Computed properties of SrNbSe3 (Pm-3m)

This crystal was built from SrNbO3 (Pm-3m) by replacing O by Se.

Structure relaxed by r2SCAN in our DFT code. Relaxed separately: the hybrid HSE06 (our DFT code), PBEsol (Quantum ESPRESSO) and the machine-learned potential MACE-MPA-0.

Computing times, on virtual CPUs of a shared AMD EPYC server
Method | k-points | One run
r2SCAN (our DFT code) | 8×8×8 | 26 s on 1 CPU
r2SCAN (GPAW) | 8×8×8 | not given
PBEsol (Quantum ESPRESSO) | 8×8×8 | not given
TM (VASP) | 8×8×8 | not given
rSCAN (VASP) | 8×8×8 | not given
HSE06 (our DFT code) | 7×7×7 | 26 s on 6 CPUs
MACE-MPA-0 | n/a | under 1 s on 1 CPU
One run is the wall time to compute the 5-atom cell from scratch, at fixed geometry with those k-points, plus any analysis of its bands, orbitals and charges, which differs between methods.

A machine-learned potential finds that this structure, once disturbed, distorts and gains at least 132 meV per atom. HSE06 tends to make a metal's bands too wide and its moments too large, so a GGA is often nearer to measurement. The density of states is a broadened average over interpolated bands, and can be 20% or more from the value at the Fermi level itself.

The crystal is cubic (Pm-3m). Its primitive cell in POSCAR format:
SrNbSe3
1.0
5.0825 0 0
0 5.0825 0
0 0 5.0825
Se Sr Nb
3 1 1
Direct
0 0.5 0.5
0.5 0 0.5
0.5 0.5 0
0 0 0
0.5 0.5 0.5

At 0 K, HSE06 finds it unstable, with imaginary vibration at the zone centre (down to 44i cm⁻¹).

Formation energy (eV/atom): r2SCAN gives −1.258, HSE06 gives −1.175, PBEsol gives −1.071, MACE-MPA-0 gives −1.054
Volume per atom (Å³): r2SCAN gives 26.26, HSE06 gives 25.86, PBEsol gives 25.45, MACE-MPA-0 gives 26.24
Bulk modulus (GPa): HSE06 gives 78, MACE-MPA-0 gives 70
Density of states at E_F (states/eV per atom): r2SCAN gives 0.34, HSE06 gives 0.27, PBEsol gives 0.34
Highest phonon at Γ (cm⁻¹): HSE06 gives 253, MACE-MPA-0 gives 215

It has no band gap in r2SCAN, and the states at the Fermi level are mainly Nb d. It has none in HSE06 either.